Relaxed structures: LuTaO4

In LuTaO4, one Lu atom in 4 was replaced by In, Sb or Te. All runs used one cell of 24 atoms, in which the atoms and the lattice relaxed.

LuTaO4 (P2/c), relaxed in optPBE-vdW (VASP) (doubtful: this method may have relaxed the cell to another structure than the given one):
{"group": "P2/c", "cell": {"a": 5.058, "b": 5.735, "c": 5.276, "beta": 93.96}, "sites": [["Lu", "2e", 0, 0.2036, 0.75], ["O", "4g", 0.243, 0.1071, 0.1028], ["O", "4g", 0.2821, 0.4095, 0.5381], ["Ta", "2f", 0.5, 0.3181, 0.25]]}

LuTaO4 (P2/c), relaxed in vdW-DF2 (SIESTA) (doubtful: it relaxed to a cell whose proportions differ from the given one's by over 8%):
{"group": "P2/c", "cell": {"a": 5.098, "b": 5.889, "c": 5.344, "beta": 93.18}, "sites": [["Lu", "2e", 0, 0.1986, 0.75], ["O", "4g", 0.2435, 0.1139, 0.1045], ["O", "4g", 0.2855, 0.4052, 0.5443], ["Ta", "2f", 0.5, 0.3199, 0.25]]}

In substituting for Lu in LuTaO4 (P2/c), 1 in 4, relaxed in r2SCAN (VASP):
24
Lattice="4.5892 0 5.3148 -4.978 5.7404 -0.1131 -4.978 -5.7404 -0.1131" pbc="T T T"
O -3.55 -2.35 0.162
O -3.56 3.446 0.183
O -8.794 0.636 0.35
O -3.816 0.671 0.427
Ta -2.586 -3.911 1.244
Lu -5.075 -1.129 1.158
Ta -2.586 1.858 1.244
Lu -0.098 -1.129 1.33
O -6.334 0.636 1.911
O -1.357 0.671 2.061
O -1.622 -2.35 2.326
O -1.613 3.446 2.305
O -3.787 2.349 2.746
O -3.799 -3.444 2.793
O -4.012 -0.639 3.035
O 0.98 -0.641 3.19
Ta -2.807 -1.842 3.847
Lu -5.27 1.129 3.788
Ta -2.754 3.898 3.843
In -0.292 1.074 3.901
O -1.563 -0.641 4.613
O 3.429 -0.639 4.768
O -1.775 -3.392 4.943
O -1.762 2.296 4.897

In substituting for Lu in LuTaO4 (P2/c), 1 in 4, relaxed in PBEsol (VASP):
24
Lattice="4.5785 0 5.2943 -4.9658 5.7281 -0.1131 -4.9658 -5.7281 -0.1131" pbc="T T T"
O -3.543 -2.344 0.166
O -3.554 3.437 0.187
O -8.779 0.632 0.347
O -3.81 0.665 0.428
Ta -2.58 -3.901 1.239
Lu -5.06 -1.128 1.158
Ta -2.58 1.858 1.239
Lu -0.1 -1.128 1.32
O -6.312 0.632 1.904
O -1.35 0.665 2.049
O -1.617 -2.344 2.312
O -1.606 3.437 2.29
O -3.777 2.344 2.743
O -3.788 -3.433 2.785
O -4.006 -0.634 3.023
O 0.976 -0.639 3.17
Ta -2.799 -1.841 3.832
Lu -5.256 1.126 3.773
Ta -2.748 3.887 3.826
In -0.29 1.068 3.886
O -1.557 -0.639 4.601
O 3.425 -0.634 4.749
O -1.77 -3.384 4.916
O -1.758 2.295 4.874

In substituting for Lu in LuTaO4 (P2/c), 1 in 4, relaxed in optPBE-vdW (VASP):
24
Lattice="4.624 0 5.3729 -5.0051 5.8216 -0.1235 -5.0051 -5.8216 -0.1235" pbc="T T T"
O -3.569 -2.369 0.171
O -3.581 3.502 0.191
O -8.842 0.66 0.337
O -3.833 0.688 0.432
Lu -5.096 -1.129 1.164
Ta -2.598 -3.957 1.251
Lu -0.1 -1.129 1.337
Ta -2.598 1.895 1.251
O -6.364 0.66 1.917
O -1.362 0.688 2.07
O -1.627 -2.369 2.331
O -1.615 3.502 2.31
O -3.809 -3.496 2.821
O -3.796 2.366 2.784
O -4.029 -0.662 3.061
O 0.992 -0.667 3.215
Lu -5.291 1.13 3.814
Ta -2.813 -1.878 3.879
In -0.286 1.08 3.937
Ta -2.764 3.943 3.872
O -1.564 -0.667 4.659
O 3.457 -0.662 4.813
O -1.768 2.325 4.93
O -1.78 -3.455 4.967

Sb substituting for Lu in LuTaO4 (P2/c), 1 in 4, relaxed in r2SCAN (VASP):
24
Lattice="4.5166 0 5.2038 -5.0976 5.4823 0.0604 -5.0976 -5.4823 0.0604" pbc="T T T"
O -6.507 2.491 0.12
O -3.646 3.207 0.156
O -3.887 0.442 0.59
O -9.013 0.503 0.664
Ta -2.694 -3.756 1.346
Lu -0.17 -1.269 1.258
Ta -2.694 1.722 1.346
Lu -5.218 -1.269 1.435
O -1.501 0.442 2.102
O -6.57 0.503 2.15
O -1.742 3.207 2.537
O -3.979 -2.992 2.633
O -1.607 -2.373 2.684
O -4.003 2.329 2.71
O 0.838 -0.502 3.16
O -4.178 -0.452 3.253
Sb -0.436 0.936 3.948
Ta -3.011 -1.728 3.975
Lu -5.533 1.287 4.009
Ta -2.958 3.754 3.982
O 3.307 -0.452 4.643
O -1.709 -0.502 4.736
O -1.966 -3.153 5.247
O 0.736 -2.373 5.213

Sb substituting for Lu in LuTaO4 (P2/c), 1 in 4, relaxed in PBEsol (VASP):
24
Lattice="4.5046 0 5.1745 -5.0869 5.4458 0.0626 -5.0869 -5.4458 0.0626" pbc="T T T"
O -6.482 2.459 0.116
O -3.654 3.163 0.137
O -3.88 0.429 0.59
O -8.998 0.481 0.659
Ta -2.689 -3.74 1.341
Lu -0.168 -1.266 1.256
Ta -2.689 1.712 1.341
Lu -5.21 -1.266 1.425
O -1.498 0.429 2.091
O -6.554 0.481 2.147
O -1.724 3.163 2.544
O -3.983 -2.987 2.627
O -1.609 -2.366 2.666
O -4.009 2.331 2.688
O 0.844 -0.483 3.134
O -4.177 -0.439 3.23
Sb -0.437 0.991 3.928
Ta -2.999 -1.707 3.956
Lu -5.524 1.279 3.99
Ta -2.962 3.739 3.962
O 3.303 -0.439 4.626
O -1.717 -0.483 4.722
O -1.951 -3.115 5.23
O 0.736 -2.366 5.19

Sb substituting for Lu in LuTaO4 (P2/c), 1 in 4, relaxed in optPBE-vdW (VASP):
24
Lattice="4.572 0 5.2681 -5.1253 5.5887 0.031 -5.1253 -5.5887 0.031" pbc="T T T"
O -3.788 -2.371 0.049
O -3.668 3.287 0.172
O -9.06 0.545 0.605
O -3.912 0.484 0.593
Ta -2.701 -3.821 1.34
Lu -0.175 -1.26 1.254
Ta -2.701 1.767 1.34
Lu -5.227 -1.26 1.426
O -6.592 0.545 2.138
O -1.49 0.484 2.088
O -1.734 3.287 2.508
O -1.614 -2.371 2.631
O -3.985 -3.099 2.683
O -3.982 2.329 2.775
O 0.868 -0.543 3.169
O -4.187 -0.498 3.258
Ta -2.992 -1.771 3.992
Sb -0.415 0.98 3.974
Lu -5.54 1.279 4.005
Ta -2.964 3.818 3.988
O 3.357 -0.498 4.69
O -1.698 -0.543 4.779
O -1.973 -3.26 5.205
O -1.97 2.49 5.297

Sb substituting for Lu in LuTaO4 (P2/c), 1 in 4, relaxed in vdW-DF2 (SIESTA) (doubtful: this method may have relaxed the cell to another structure than the given one):
24
Lattice="4.7074 0 5.4563 -5.1355 5.8947 -0.0906 -5.1355 -5.8947 -0.0906" pbc="T T T"
O -3.713 -2.373 0.138
O -3.673 3.502 0.177
O -9.063 0.684 0.398
O -3.921 0.635 0.566
Ta -2.675 -4.007 1.296
Lu -5.218 -1.192 1.304
Lu -0.132 -1.192 1.289
Ta -2.675 1.908 1.296
O -1.429 0.635 2.027
O -6.557 0.684 2.013
O -1.677 3.502 2.415
O -1.637 -2.373 2.454
O -3.885 -3.425 2.795
O -3.872 2.367 2.873
O -4.135 -0.657 3.217
O 0.995 -0.698 3.206
Lu -5.457 1.197 3.934
Ta -2.885 -1.894 3.984
Sb -0.321 1.11 4.024
Ta -2.892 4 3.974
O -1.637 -0.698 4.843
O 3.493 -0.657 4.831
O -1.905 -3.528 5.085
O -1.893 2.469 5.163

Te substituting for Lu in LuTaO4 (P2/c), 1 in 4, spin-polarized, relaxed in r2SCAN (VASP):
24
Lattice="4.5185 0 5.1642 -5.1082 5.4721 0.0677 -5.1082 -5.4721 0.0677" pbc="T T T"
O -6.507 2.438 0.096
O -3.646 3.189 0.128
O -3.948 0.432 0.539
O -9.021 0.482 0.664
Ta -2.702 -3.762 1.342
Lu -0.142 -1.296 1.254
Ta -2.702 1.737 1.342
Lu -5.262 -1.296 1.43
O -1.455 0.432 2.145
O -6.599 0.482 2.155
O -1.625 -2.376 2.645
O -1.757 3.189 2.556
O -4.005 -3.034 2.655
O -4.053 2.384 2.67
O 0.799 -0.457 3.16
O -4.186 -0.426 3.2
Ta -3.036 -1.718 3.917
Te -0.442 0.885 3.924
Lu -5.551 1.304 3.992
Ta -2.957 3.754 3.998
O 3.302 -0.426 4.648
O -1.683 -0.457 4.688
O -1.94 -3.088 5.246
O 0.74 -2.376 5.203

Te substituting for Lu in LuTaO4 (P2/c), 1 in 4, spin-polarized, relaxed in PBEsol (VASP):
24
Lattice="4.4985 0 5.1299 -5.0909 5.4584 0.0718 -5.0909 -5.4584 0.0718" pbc="T T T"
O -3.648 3.161 0.127
O -3.923 0.441 0.555
O -8.997 0.474 0.666
Lu -0.144 -1.292 1.237
Ta -2.694 -3.75 1.336
Ta -2.694 1.739 1.336
Lu -5.243 -1.292 1.435
O -1.464 0.441 2.118
O -6.572 0.474 2.15
O -1.739 3.161 2.546
O -1.615 -2.368 2.624
O -4.001 -3.037 2.655
O -4.034 2.366 2.666
O 0.799 -0.465 3.119
O -4.183 -0.423 3.189
Ta -3.006 -1.702 3.902
Te -0.444 0.951 3.901
Lu -5.535 1.29 3.973
Ta -2.973 3.757 3.973
O 3.294 -0.423 4.614
O -1.688 -0.465 4.684
O -1.945 -3.093 5.208
O 0.726 -2.368 5.179
O -1.978 2.422 5.219

Te substituting for Lu in LuTaO4 (P2/c), 1 in 4, spin-polarized, relaxed in optPBE-vdW (VASP):
24
Lattice="4.5274 0 5.2403 -5.0959 5.6744 0.049 -5.0959 -5.6744 0.049" pbc="T T T"
O -3.775 -2.399 0.077
O -6.487 2.569 0.064
O -3.641 3.34 0.201
O -3.939 0.521 0.596
O -9.004 0.578 0.643
Lu -0.186 -1.278 1.215
Ta -2.69 -3.844 1.347
Ta -2.69 1.821 1.347
Lu -5.194 -1.278 1.478
O -1.441 0.521 2.098
O -6.568 0.578 2.149
O -1.739 3.34 2.493
O -1.605 -2.399 2.617
O -3.989 -3.105 2.679
O -3.949 2.328 2.808
O 0.793 -0.621 3.156
O -4.159 -0.497 3.283
Ta -2.975 -1.813 3.984
Te -0.426 0.955 3.967
Lu -5.522 1.284 4.016
Ta -2.973 3.862 3.999
O 3.306 -0.497 4.651
O -1.646 -0.621 4.778
O -1.999 -3.346 5.175
